Relaxed structures: Ga5P3Sb2

Biaxial strain was applied to Ga5P3Sb2 in the (11-20) plane. Positive strain is tensile. Indices refer to the conventional cell of the ordered crystal (R3m). On the cubic axes of the simpler crystal in which P and Sb aren't told apart, (11-20) is of the type {110}. The atoms and the rest of the lattice relaxed, so that the only stress is the imposed one.

Ga5P3Sb2 (R3m), relaxed in HSE06:
{"group": "R3m", "cell": {"a": 4.054, "c": 49.819}, "sites": [["Ga", "3a", 0, 0, 0.0023], ["Ga", "3a", 0, 0, 0.1996], ["Ga", "3a", 0, 0, 0.3978], ["Ga", "3a", 0, 0, 0.6066], ["Ga", "3a", 0, 0, 0.793], ["P", "3a", 0, 0, 0.3501], ["P", "3a", 0, 0, 0.7456], ["P", "3a", 0, 0, 0.9546], ["Sb", "3a", 0, 0, 0.1469], ["Sb", "3a", 0, 0, 0.5535]]}

Ga5P3Sb2 (R3m), relaxed in HISS:
{"group": "R3m", "cell": {"a": 4.025, "c": 49.498}, "sites": [["Ga", "3a", 0, 0, 0.0022], ["Ga", "3a", 0, 0, 0.1996], ["Ga", "3a", 0, 0, 0.3978], ["Ga", "3a", 0, 0, 0.6066], ["Ga", "3a", 0, 0, 0.793], ["P", "3a", 0, 0, 0.3501], ["P", "3a", 0, 0, 0.7457], ["P", "3a", 0, 0, 0.9546], ["Sb", "3a", 0, 0, 0.147], ["Sb", "3a", 0, 0, 0.5535]]}

Ga5P3Sb2 (R3m), +1% biaxial strain in the (11-20) plane, relaxed in r2SCAN:
{"group": "Cm", "cell": {"a": 7.086, "b": 4.026, "c": 16.897, "beta": 98.04}, "sites": [["Ga", "2a", 0.0025, 0, 0.0067], ["Ga", "2a", 0.1079, 0.5, 0.821], ["Ga", "2a", 0.2015, 0, 0.5987], ["Ga", "2a", 0.2935, 0.5, 0.3779], ["Ga", "2a", 0.3974, 0, 0.1927], ["P", "2a", 0.2445, 0.5, 0.2366], ["P", "2a", 0.3496, 0, 0.0503], ["P", "2a", 0.4548, 0.5, 0.8641], ["Sb", "2a", 0.0533, 0.5, 0.6611], ["Sb", "2a", 0.1451, 0, 0.4408]]}

Ga5P3Sb2 (R3m), +1% biaxial strain in the (11-20) plane, relaxed in PBEsol:
{"group": "Cm", "cell": {"a": 7.063, "b": 4.013, "c": 16.854, "beta": 98.03}, "sites": [["Ga", "2a", 0.0029, 0, 0.0071], ["Ga", "2a", 0.1084, 0.5, 0.8216], ["Ga", "2a", 0.2012, 0, 0.5986], ["Ga", "2a", 0.2929, 0.5, 0.3773], ["Ga", "2a", 0.3973, 0, 0.1925], ["P", "2a", 0.2442, 0.5, 0.2361], ["P", "2a", 0.3496, 0, 0.05], ["P", "2a", 0.455, 0.5, 0.8643], ["Sb", "2a", 0.0534, 0.5, 0.6616], ["Sb", "2a", 0.1451, 0, 0.4409]]}

Ga5P3Sb2 (R3m), +1% biaxial strain in the (11-20) plane, relaxed in HSE06:
{"group": "Cm", "cell": {"a": 7.092, "b": 4.036, "c": 16.936, "beta": 98.02}, "sites": [["Ga", "2a", 0.0025, 0, 0.0066], ["Ga", "2a", 0.1072, 0.5, 0.8195], ["Ga", "2a", 0.2003, 0, 0.5986], ["Ga", "2a", 0.2936, 0.5, 0.379], ["Ga", "2a", 0.3977, 0, 0.1931], ["P", "2a", 0.2451, 0.5, 0.2373], ["P", "2a", 0.3498, 0, 0.0506], ["P", "2a", 0.4547, 0.5, 0.864], ["Sb", "2a", 0.0528, 0.5, 0.6604], ["Sb", "2a", 0.1463, 0, 0.4409]]}

Ga5P3Sb2 (R3m), +1% biaxial strain in the (11-20) plane, relaxed in HISS:
{"group": "Cm", "cell": {"a": 7.042, "b": 4.007, "c": 16.827, "beta": 98.02}, "sites": [["Ga", "2a", 0.0024, 0, 0.0065], ["Ga", "2a", 0.1072, 0.5, 0.8195], ["Ga", "2a", 0.2003, 0, 0.5986], ["Ga", "2a", 0.2939, 0.5, 0.379], ["Ga", "2a", 0.3977, 0, 0.1931], ["P", "2a", 0.2451, 0.5, 0.2374], ["P", "2a", 0.3498, 0, 0.0506], ["P", "2a", 0.4546, 0.5, 0.8639], ["Sb", "2a", 0.0527, 0.5, 0.6604], ["Sb", "2a", 0.1464, 0, 0.4409]]}

Ga5P3Sb2 (R3m), +2% biaxial strain in the (11-20) plane, relaxed in r2SCAN:
{"group": "Cm", "cell": {"a": 7.156, "b": 4.008, "c": 17.064, "beta": 98.04}, "sites": [["Ga", "2a", 0.0026, 0, 0.0065], ["Ga", "2a", 0.1082, 0.5, 0.8208], ["Ga", "2a", 0.2024, 0, 0.5985], ["Ga", "2a", 0.2942, 0.5, 0.3778], ["Ga", "2a", 0.3973, 0, 0.1926], ["P", "2a", 0.2441, 0.5, 0.237], ["P", "2a", 0.3494, 0, 0.0507], ["P", "2a", 0.4548, 0.5, 0.8644], ["Sb", "2a", 0.0527, 0.5, 0.661], ["Sb", "2a", 0.1443, 0, 0.4408]]}

Ga5P3Sb2 (R3m), +2% biaxial strain in the (11-20) plane, relaxed in PBEsol:
{"group": "Cm", "cell": {"a": 7.133, "b": 3.993, "c": 17.021, "beta": 98.03}, "sites": [["Ga", "2a", 0.0032, 0, 0.0069], ["Ga", "2a", 0.109, 0.5, 0.8213], ["Ga", "2a", 0.2022, 0, 0.5984], ["Ga", "2a", 0.2935, 0.5, 0.3772], ["Ga", "2a", 0.3972, 0, 0.1923], ["P", "2a", 0.2436, 0.5, 0.2364], ["P", "2a", 0.3494, 0, 0.0504], ["P", "2a", 0.4551, 0.5, 0.8646], ["Sb", "2a", 0.0528, 0.5, 0.6616], ["Sb", "2a", 0.1441, 0, 0.4409]]}

Ga5P3Sb2 (R3m), +2% biaxial strain in the (11-20) plane, relaxed in HSE06:
{"group": "Cm", "cell": {"a": 7.162, "b": 4.019, "c": 17.104, "beta": 98.02}, "sites": [["Ga", "2a", 0.0026, 0, 0.0064], ["Ga", "2a", 0.1074, 0.5, 0.8191], ["Ga", "2a", 0.2011, 0, 0.5985], ["Ga", "2a", 0.2942, 0.5, 0.3791], ["Ga", "2a", 0.3977, 0, 0.193], ["P", "2a", 0.2448, 0.5, 0.2377], ["P", "2a", 0.3496, 0, 0.0509], ["P", "2a", 0.4546, 0.5, 0.8642], ["Sb", "2a", 0.0523, 0.5, 0.6603], ["Sb", "2a", 0.1456, 0, 0.4409]]}

Ga5P3Sb2 (R3m), +2% biaxial strain in the (11-20) plane, relaxed in HISS:
{"group": "Cm", "cell": {"a": 7.112, "b": 3.99, "c": 16.994, "beta": 98.02}, "sites": [["Ga", "2a", 0.0025, 0, 0.0063], ["Ga", "2a", 0.1074, 0.5, 0.8192], ["Ga", "2a", 0.2011, 0, 0.5985], ["Ga", "2a", 0.2946, 0.5, 0.379], ["Ga", "2a", 0.3977, 0, 0.193], ["P", "2a", 0.2448, 0.5, 0.2377], ["P", "2a", 0.3496, 0, 0.0509], ["P", "2a", 0.4545, 0.5, 0.8642], ["Sb", "2a", 0.0521, 0.5, 0.6603], ["Sb", "2a", 0.1458, 0, 0.4409]]}

Ga5P3Sb2 (R3m), +3% biaxial strain in the (11-20) plane, relaxed in r2SCAN:
{"group": "Cm", "cell": {"a": 7.226, "b": 3.992, "c": 17.232, "beta": 98.04}, "sites": [["Ga", "2a", 0.0025, 0, 0.0064], ["Ga", "2a", 0.1082, 0.5, 0.8206], ["Ga", "2a", 0.2033, 0, 0.5983], ["Ga", "2a", 0.295, 0.5, 0.3777], ["Ga", "2a", 0.3973, 0, 0.1925], ["P", "2a", 0.244, 0.5, 0.2373], ["P", "2a", 0.3493, 0, 0.051], ["P", "2a", 0.4546, 0.5, 0.8646], ["Sb", "2a", 0.0522, 0.5, 0.6608], ["Sb", "2a", 0.1438, 0, 0.4407]]}

Ga5P3Sb2 (R3m), +3% biaxial strain in the (11-20) plane, relaxed in PBEsol:
{"group": "Cm", "cell": {"a": 7.203, "b": 3.966, "c": 17.188, "beta": 98.03}, "sites": [["Ga", "2a", 0.0033, 0, 0.0068], ["Ga", "2a", 0.1095, 0.5, 0.8214], ["Ga", "2a", 0.2039, 0, 0.5981], ["Ga", "2a", 0.2946, 0.5, 0.3768], ["Ga", "2a", 0.397, 0, 0.1921], ["P", "2a", 0.2429, 0.5, 0.2367], ["P", "2a", 0.3489, 0, 0.0507], ["P", "2a", 0.455, 0.5, 0.865], ["Sb", "2a", 0.0522, 0.5, 0.6616], ["Sb", "2a", 0.1426, 0, 0.4409]]}

Ga5P3Sb2 (R3m), +3% biaxial strain in the (11-20) plane, relaxed in HSE06:
{"group": "Cm", "cell": {"a": 7.232, "b": 4.004, "c": 17.271, "beta": 98.02}, "sites": [["Ga", "2a", 0.0026, 0, 0.0063], ["Ga", "2a", 0.1072, 0.5, 0.819], ["Ga", "2a", 0.202, 0, 0.5984], ["Ga", "2a", 0.295, 0.5, 0.3789], ["Ga", "2a", 0.3976, 0, 0.1929], ["P", "2a", 0.2448, 0.5, 0.238], ["P", "2a", 0.3495, 0, 0.0511], ["P", "2a", 0.4544, 0.5, 0.8644], ["Sb", "2a", 0.0519, 0.5, 0.6602], ["Sb", "2a", 0.1451, 0, 0.4408]]}

Ga5P3Sb2 (R3m), +3% biaxial strain in the (11-20) plane, relaxed in HISS:
{"group": "Cm", "cell": {"a": 7.182, "b": 3.976, "c": 17.16, "beta": 98.02}, "sites": [["Ga", "2a", 0.0025, 0, 0.0062], ["Ga", "2a", 0.1071, 0.5, 0.8187], ["Ga", "2a", 0.2021, 0, 0.5984], ["Ga", "2a", 0.2951, 0.5, 0.3792], ["Ga", "2a", 0.3976, 0, 0.1929], ["P", "2a", 0.2448, 0.5, 0.2382], ["P", "2a", 0.3494, 0, 0.0512], ["P", "2a", 0.4543, 0.5, 0.8644], ["Sb", "2a", 0.0519, 0.5, 0.66], ["Sb", "2a", 0.1452, 0, 0.4408]]}

Ga5P3Sb2 (R3m), +3% biaxial strain in the (11-20) plane, other dimensions held, relaxed in r2SCAN:
{"group": "Cm", "cell": {"a": 7.226, "b": 4.051, "c": 17.232, "beta": 98.04}, "sites": [["Ga", "2a", 0.0023, 0, 0.0064], ["Ga", "2a", 0.1075, 0.5, 0.8207], ["Ga", "2a", 0.2021, 0, 0.5986], ["Ga", "2a", 0.2945, 0.5, 0.378], ["Ga", "2a", 0.3974, 0, 0.1927], ["P", "2a", 0.2448, 0.5, 0.2373], ["P", "2a", 0.3497, 0, 0.0509], ["P", "2a", 0.4546, 0.5, 0.8645], ["Sb", "2a", 0.0525, 0.5, 0.6605], ["Sb", "2a", 0.1447, 0, 0.4404]]}

Ga5P3Sb2 (R3m), +3% biaxial strain in the (11-20) plane, other dimensions held, relaxed in PBEsol:
{"group": "Cm", "cell": {"a": 7.203, "b": 4.037, "c": 17.188, "beta": 98.03}, "sites": [["Ga", "2a", 0.003, 0, 0.007], ["Ga", "2a", 0.1084, 0.5, 0.8213], ["Ga", "2a", 0.2017, 0, 0.5984], ["Ga", "2a", 0.2937, 0.5, 0.3773], ["Ga", "2a", 0.3973, 0, 0.1923], ["P", "2a", 0.2443, 0.5, 0.2367], ["P", "2a", 0.3497, 0, 0.0506], ["P", "2a", 0.455, 0.5, 0.8648], ["Sb", "2a", 0.0524, 0.5, 0.661], ["Sb", "2a", 0.1445, 0, 0.4405]]}

Ga5P3Sb2 (R3m), +3% biaxial strain in the (11-20) plane, other dimensions held, relaxed in HSE06:
{"group": "Cm", "cell": {"a": 7.232, "b": 4.054, "c": 17.271, "beta": 98.02}, "sites": [["Ga", "2a", 0.0024, 0, 0.0064], ["Ga", "2a", 0.1069, 0.5, 0.8191], ["Ga", "2a", 0.2012, 0, 0.5986], ["Ga", "2a", 0.2946, 0.5, 0.3791], ["Ga", "2a", 0.3976, 0, 0.193], ["P", "2a", 0.2453, 0.5, 0.238], ["P", "2a", 0.3498, 0, 0.0511], ["P", "2a", 0.4545, 0.5, 0.8644], ["Sb", "2a", 0.0521, 0.5, 0.6599], ["Sb", "2a", 0.1456, 0, 0.4406]]}

Ga5P3Sb2 (R3m), +3% biaxial strain in the (11-20) plane, other dimensions held, relaxed in HISS:
{"group": "Cm", "cell": {"a": 7.182, "b": 4.026, "c": 17.16, "beta": 98.02}, "sites": [["Ga", "2a", 0.0023, 0, 0.0063], ["Ga", "2a", 0.1069, 0.5, 0.8189], ["Ga", "2a", 0.201, 0, 0.5986], ["Ga", "2a", 0.2947, 0.5, 0.3793], ["Ga", "2a", 0.3976, 0, 0.193], ["P", "2a", 0.2453, 0.5, 0.2381], ["P", "2a", 0.3498, 0, 0.0511], ["P", "2a", 0.4545, 0.5, 0.8643], ["Sb", "2a", 0.052, 0.5, 0.6598], ["Sb", "2a", 0.1459, 0, 0.4406]]}
